Relaxed structures: Ti2NbAl9

One point defect at a time was put into Ti2NbAl9: Ti vacancy; Nb-on-Ti antisite; Al-on-Nb antisite. The perfect cell has 48 atoms. Its lattice was held, and the atoms relaxed.

Ti2NbAl9 (I4/mmm), relaxed in PBEsol:
{"group": "I4/mmm", "cell": {"a": 3.815, "c": 25.717}, "sites": [["Al", "2b", 0, 0, 0.5], ["Al", "4d", 0, 0.5, 0.25], ["Al", "4e", 0, 0, 0.1678], ["Al", "8g", 0, 0.5, 0.0841], ["Nb", "2a", 0, 0, 0], ["Ti", "4e", 0, 0, 0.3332]]}

A neutral Ti vacancy in Ti2NbAl9 (I4/mmm), 48-atom cell, relaxed in r2SCAN:
47
Lattice="-7.6487 0 0 0 7.6487 0 -1.9122 1.9122 -12.8699" pbc="T T T"
Nb -5.729 5.744 -12.86
Nb -1.92 5.744 -12.865
Nb -5.728 9.553 -12.864
Nb -1.92 9.553 -12.86
Al -3.824 7.648 -12.83
Al -7.649 1.927 -10.693
Al -3.824 1.96 -10.72
Al -5.752 3.824 -10.693
Al -1.896 3.825 -10.694
Al -7.649 5.721 -10.694
Al -3.824 5.689 -10.72
Al -5.784 7.648 -10.72
Al -1.864 7.648 -10.72
Ti -7.649 3.824 -8.577
Ti -3.824 3.825 -8.58
Ti -7.649 7.649 -8.58
Al -5.652 1.828 -8.543
Al -1.995 1.829 -8.541
Al -5.654 5.82 -8.541
Al -1.996 5.821 -8.541
Al -7.648 1.929 -6.451
Al -5.754 3.824 -6.451
Al -1.895 3.824 -6.451
Al -7.649 5.72 -6.451
Al -3.825 1.967 -6.412
Al -3.824 5.682 -6.412
Al -5.791 7.649 -6.412
Al -1.858 7.649 -6.412
Ti -5.727 1.903 -4.308
Ti -1.922 1.903 -4.305
Al -7.648 3.824 -4.318
Al -3.825 3.824 -4.323
Ti -5.727 5.746 -4.305
Ti -1.922 5.746 -4.3
Al -7.648 7.649 -4.323
Al -3.825 7.649 -4.343
Al -7.651 1.905 -2.17
Al -3.823 1.911 -2.169
Al -5.729 3.826 -2.17
Al -1.919 3.826 -2.17
Al -7.65 5.743 -2.17
Al -3.823 5.738 -2.169
Al -5.736 7.647 -2.169
Al -1.913 7.647 -2.169
Al -5.736 1.912 0
Al -1.912 1.912 -0.001
Al -5.736 5.737 -0.001

A neutral Ti vacancy in Ti2NbAl9 (I4/mmm), 48-atom cell, relaxed in PBEsol:
47
Lattice="-7.6307 0 0 0 7.6307 0 -1.9077 1.9077 -12.8587" pbc="T T T"
Nb -1.915 5.73 -12.854
Nb -5.715 9.53 -12.853
Nb -5.715 5.731 -12.849
Al -3.815 7.63 -12.822
Nb -1.915 9.531 -12.849
Al -7.631 1.922 -10.682
Al -3.815 1.954 -10.713
Al -5.738 3.815 -10.682
Al -1.893 3.816 -10.683
Al -7.631 5.708 -10.683
Al -3.815 5.677 -10.714
Al -5.769 7.63 -10.713
Al -1.862 7.63 -10.714
Ti -7.631 3.815 -8.57
Ti -3.815 3.816 -8.573
Ti -7.631 7.63 -8.573
Al -5.634 1.819 -8.537
Al -1.996 1.82 -8.535
Al -5.635 5.811 -8.535
Al -1.997 5.812 -8.535
Al -7.63 1.924 -6.447
Al -3.815 1.959 -6.402
Al -5.739 3.815 -6.447
Al -1.892 3.815 -6.447
Al -7.631 5.707 -6.447
Al -3.815 5.672 -6.403
Al -5.774 7.631 -6.402
Al -1.857 7.631 -6.403
Ti -5.713 1.898 -4.303
Ti -1.918 1.898 -4.3
Al -7.63 3.815 -4.314
Al -3.816 3.815 -4.318
Ti -5.714 5.733 -4.3
Ti -1.918 5.733 -4.295
Al -7.63 7.631 -4.318
Al -3.816 7.631 -4.337
Al -7.633 1.901 -2.168
Al -3.814 1.907 -2.166
Al -5.716 3.817 -2.168
Al -1.914 3.817 -2.169
Al -7.632 5.729 -2.169
Al -3.814 5.724 -2.167
Al -5.722 7.629 -2.166
Al -1.909 7.629 -2.167
Al -5.723 1.907 0
Al -1.908 1.908 -0.003
Al -5.723 5.723 -0.003

A neutral Nb-on-Ti antisite in Ti2NbAl9 (I4/mmm), 48-atom cell, relaxed in r2SCAN:
48
Lattice="-7.6487 0 0 0 7.6487 0 -1.9122 1.9122 -12.8699" pbc="T T T"
Al -7.649 3.824 -12.867
Al -7.649 1.91 -10.706
Al -3.824 1.915 -10.715
Al -5.734 3.824 -10.706
Al -1.915 3.824 -10.706
Al -7.648 5.739 -10.706
Al -3.825 5.733 -10.715
Al -5.739 7.649 -10.715
Al -1.909 7.649 -10.715
Al -5.746 1.922 -8.552
Al -1.903 1.922 -8.552
Ti -7.649 3.824 -8.576
Ti -3.824 3.824 -8.575
Al -5.746 5.727 -8.552
Al -1.903 5.727 -8.552
Ti -7.649 7.649 -8.575
Nb -3.824 7.649 -8.578
Al -7.649 1.91 -6.436
Al -3.824 1.915 -6.427
Al -5.734 3.824 -6.436
Al -1.915 3.825 -6.436
Al -7.649 5.739 -6.436
Al -3.824 5.734 -6.427
Al -5.739 7.648 -6.427
Al -1.91 7.649 -6.427
Ti -5.738 1.913 -4.292
Ti -1.911 1.913 -4.293
Al -7.649 3.825 -4.324
Al -3.824 3.825 -4.308
Ti -5.738 5.735 -4.293
Ti -1.911 5.735 -4.293
Al -7.649 7.648 -4.308
Al -3.824 7.648 -4.307
Al -7.649 1.913 -2.163
Al -3.825 1.912 -2.162
Al -5.738 3.824 -2.163
Al -1.911 3.824 -2.164
Al -7.648 5.735 -2.164
Al -3.825 5.737 -2.163
Al -5.736 7.649 -2.162
Al -1.912 7.649 -2.163
Nb -3.824 0 0
Nb 0 0 -0.001
Al -1.912 1.912 -0.01
Nb -3.824 3.824 -0.001
Nb 0 3.824 -0.001
Al -5.736 5.737 -0.01
Al -1.912 5.737 -0.011

A neutral Nb-on-Ti antisite in Ti2NbAl9 (I4/mmm), 48-atom cell, relaxed in PBEsol:
48
Lattice="-7.6307 0 0 0 7.6307 0 -1.9077 1.9077 -12.8587" pbc="T T T"
Al -7.631 3.815 -12.856
Al -7.631 1.905 -10.697
Al -3.815 1.91 -10.705
Al -5.72 3.815 -10.697
Al -1.91 3.815 -10.697
Al -7.63 5.725 -10.697
Al -3.815 5.72 -10.705
Al -5.726 7.631 -10.705
Al -1.905 7.631 -10.705
Ti -7.631 3.815 -8.569
Ti -3.815 3.815 -8.568
Ti -7.631 7.631 -8.568
Nb -3.815 7.631 -8.571
Al -5.733 1.917 -8.545
Al -1.898 1.918 -8.545
Al -5.733 5.713 -8.545
Al -1.898 5.713 -8.545
Al -7.631 1.905 -6.43
Al -3.815 1.91 -6.421
Al -5.72 3.815 -6.43
Al -1.91 3.816 -6.43
Al -7.631 5.726 -6.43
Al -3.815 5.721 -6.421
Al -5.725 7.631 -6.421
Al -1.905 7.631 -6.421
Ti -5.724 1.909 -4.288
Ti -1.906 1.909 -4.289
Al -7.631 3.816 -4.319
Al -3.815 3.816 -4.304
Ti -5.724 5.722 -4.289
Ti -1.906 5.722 -4.289
Al -7.631 7.63 -4.304
Al -3.815 7.63 -4.304
Al -7.63 1.909 -2.161
Al -3.816 1.907 -2.161
Al -5.724 3.815 -2.161
Al -1.907 3.815 -2.162
Al -7.63 5.722 -2.162
Al -3.815 5.723 -2.161
Al -5.723 7.631 -2.161
Al -1.908 7.631 -2.161
Nb -3.815 0 0
Nb 0 0 -0.001
Al -1.908 1.907 -0.01
Nb -3.815 3.815 -0.001
Nb 0 3.815 -0.001
Al -5.723 5.723 -0.01
Al -1.908 5.723 -0.01

A neutral Al-on-Nb antisite in Ti2NbAl9 (I4/mmm), 48-atom cell, relaxed in r2SCAN:
{"group": "C2/m", "cell": {"a": 10.817, "b": 10.817, "c": 13.151, "beta": 101.87}, "sites": [["Al", "2a", 0, 0, 0], ["Al", "4g", 0, 0.2516, 0], ["Al", "4h", 0, 0.1246, 0.5], ["Al", "4h", 0, 0.3736, 0.5], ["Al", "4i", 0.0834, 0, 0.3334], ["Al", "4i", 0.0843, 0.5, 0.3373], ["Al", "4i", 0.2484, 0.5, 0.0001], ["Al", "8j", 0.0823, 0.3759, 0.8322], ["Al", "8j", 0.0854, 0.1275, 0.8314], ["Al", "8j", 0.1661, 0.3759, 0.1678], ["Al", "8j", 0.1662, 0.25, 0.6645], ["Al", "8j", 0.1697, 0.1275, 0.1687], ["Al", "8j", 0.2492, 0.1254, 0.5001], ["Nb", "2b", 0, 0.5, 0], ["Nb", "4e", 0.25, 0.25, 0], ["Ti", "4i", 0.1652, 0, 0.6678], ["Ti", "4i", 0.1686, 0.5, 0.6677], ["Ti", "8j", 0.083, 0.2483, 0.3319]]}

A neutral Al-on-Nb antisite in Ti2NbAl9 (I4/mmm), 48-atom cell, relaxed in PBEsol:
{"group": "C2/m", "cell": {"a": 10.791, "b": 10.791, "c": 13.139, "beta": 101.85}, "sites": [["Al", "2a", 0, 0, 0], ["Al", "4g", 0, 0.2518, 0], ["Al", "4h", 0, 0.1246, 0.5], ["Al", "4h", 0, 0.3737, 0.5], ["Al", "4i", 0.0834, 0, 0.3333], ["Al", "4i", 0.0843, 0.5, 0.3372], ["Al", "4i", 0.2482, 0.5, 0.0001], ["Al", "8j", 0.0821, 0.376, 0.832], ["Al", "8j", 0.0856, 0.1278, 0.831], ["Al", "8j", 0.166, 0.376, 0.1679], ["Al", "8j", 0.1661, 0.25, 0.6644], ["Al", "8j", 0.1701, 0.1278, 0.1691], ["Al", "8j", 0.2492, 0.1254, 0.5001], ["Nb", "2b", 0, 0.5, 0], ["Nb", "4e", 0.25, 0.25, 0], ["Ti", "4i", 0.1652, 0, 0.6677], ["Ti", "4i", 0.1687, 0.5, 0.6677], ["Ti", "8j", 0.083, 0.2483, 0.3319]]}
